CaAgSi3 (I4mm)

This crystal was derived from CaPtSi3 (I4mm) by replacing Pt by Ag.

We optimised the atoms and lattice with plane-wave r2SCAN in our DFT code, keeping the symmetry. For comparison we relaxed it with PBEsol (our DFT code).

Computing times, on virtual CPUs of a shared Intel Xeon server
Method | k-points | One run
r2SCAN (our DFT code) | 9×9×9 | 70 s on 1 CPU
PBEsol (our DFT code) | 9×9×9 | 45 s on 1 CPU
MS0 (VASP) | 9×9×9 | not given
r2SCAN+SOC (our DFT code) | 9×9×9 | 2.8 min on 1 CPU
HSE06 (our DFT code) | 7×7×7 | 1.7 min on 2 CPUs
One run is the wall time to compute the 5-atom cell from scratch, at fixed geometry with those k-points, plus any analysis of its bands, orbitals and charges, which differs between methods.

The plasma energy is the unscreened one, from the bands' slopes on the Fermi surface, which was sampled on a fine grid of its own, and not on the k-mesh. It is not the plasmon's energy, which is shifted by transitions between bands. Among metals that have been measured, Drude fits to optical data mostly come within 10% of such values for simple and noble metals. They are up to about 40% lower for transition metals and their compounds, and lower still for strongly correlated ones. The mean over directions is a root mean square, and can be far from the value in any one direction: here the values in the basal plane and along c differ by a factor of up to 2.7. The resistivity is only the part that phonons cause in a perfect, ordered crystal, by the Boltzmann equation with harmonic phonons and no thermal expansion. In tests, half of 74 compounds measured 1.1 to 2 times r2SCAN's value, or 1.2 to 2.1 times PBEsol's, in part from their defects. A quarter measured more, carbides often several times as much, and a few about a third less than was computed. The mean over directions is the inverse of the mean conductivity, and is near a polycrystal's value.

The crystal is tetragonal (I4mm). Its primitive cell in fractional coordinates:
a, b, c = 4.275, 4.275, 5.943 Å; α, β, γ = 111.08°, 68.92°, 90°
Si 0.6112 0.3888 0.7776
Si 0.7327 0.7673 0.5346
Si 0.2327 0.2673 0.5346
Ca 0.9923 0.0077 0.0155
Ag 0.3696 0.6304 0.2607

Property | Method and value
Formation energy (eV/atom) | r2SCAN gives −0.140, PBEsol gives −0.235
Volume per atom (Å³) | r2SCAN gives 18.70, PBEsol gives 18.36
Resistivity from phonons at 300 K (mean over directions), in μΩ cm | r2SCAN gives 29.3, PBEsol gives 23.6
Drude plasma energy (mean over directions), in eV | r2SCAN gives 5.68, PBEsol gives 5.57

It has no band gap in r2SCAN. It has none in HSE06 either.

At 0 K, r2SCAN finds no imaginary vibration in a supercell of 135 atoms, though the machine-learned potential SevenNet-0 finds it unstable, with imaginary vibration at the zone centre (down to 53i cm⁻¹).